Relaxed structures: NbV3O8

In NbV3O8, every Nb atom was replaced by Ti, Ru, Ta or W. Each began in the structure of NbV3O8, and the atoms and the lattice relaxed within its symmetry.

NbV3O8 (Cmmm), spin-polarized, relaxed in PBEsol:
{"group": "Cmmm", "cell": {"a": 6.49, "b": 6.522, "c": 5.766}, "sites": [["Nb", "2d", 0, 0, 0.5], ["O", "4g", 0.204, 0.5, 0], ["O", "4h", 0.192, 0.5, 0.5], ["O", "8n", 0, 0.2036, 0.2442], ["V", "2a", 0, 0, 0], ["V", "4l", 0, 0.5, 0.236]]}

TiV3O8 (Cmmm), spin-polarized, relaxed in PBEsol:
{"group": "Cmmm", "cell": {"a": 6.417, "b": 6.451, "c": 5.684}, "sites": [["O", "4i", 0, 0.2981, 0], ["O", "4j", 0, 0.3067, 0.5], ["O", "8o", 0.2005, 0, 0.2434], ["Ti", "2d", 0, 0, 0.5], ["V", "2a", 0, 0, 0], ["V", "4l", 0, 0.5, 0.2439]]}

RuV3O8 (Cmmm), spin-polarized, relaxed in PBEsol:
{"group": "Cmmm", "cell": {"a": 6.472, "b": 6.526, "c": 5.508}, "sites": [["O", "4g", 0.2037, 0.5, 0], ["O", "4h", 0.1985, 0.5, 0.5], ["O", "8n", 0, 0.2094, 0.2391], ["Ru", "2d", 0, 0, 0.5], ["V", "2a", 0, 0, 0], ["V", "4l", 0, 0.5, 0.2496]]}

TaV3O8 (Cmmm), spin-polarized, relaxed in PBEsol:
{"group": "Cmmm", "cell": {"a": 6.483, "b": 6.517, "c": 5.791}, "sites": [["O", "4g", 0.2036, 0.5, 0], ["O", "4h", 0.1924, 0.5, 0.5], ["O", "8n", 0, 0.2028, 0.2451], ["Ta", "2d", 0, 0, 0.5], ["V", "2a", 0, 0, 0], ["V", "4l", 0, 0.5, 0.2353]]}

WV3O8 (Cmmm), spin-polarized, unstable to distortion according to a learned potential, relaxed in PBEsol:
{"group": "Cmmm", "cell": {"a": 6.467, "b": 6.558, "c": 5.706}, "sites": [["O", "4g", 0.2049, 0.5, 0], ["O", "4h", 0.2003, 0.5, 0.5], ["O", "8n", 0, 0.2039, 0.253], ["V", "2a", 0, 0, 0], ["V", "4l", 0, 0.5, 0.2359], ["W", "2d", 0, 0, 0.5]]}
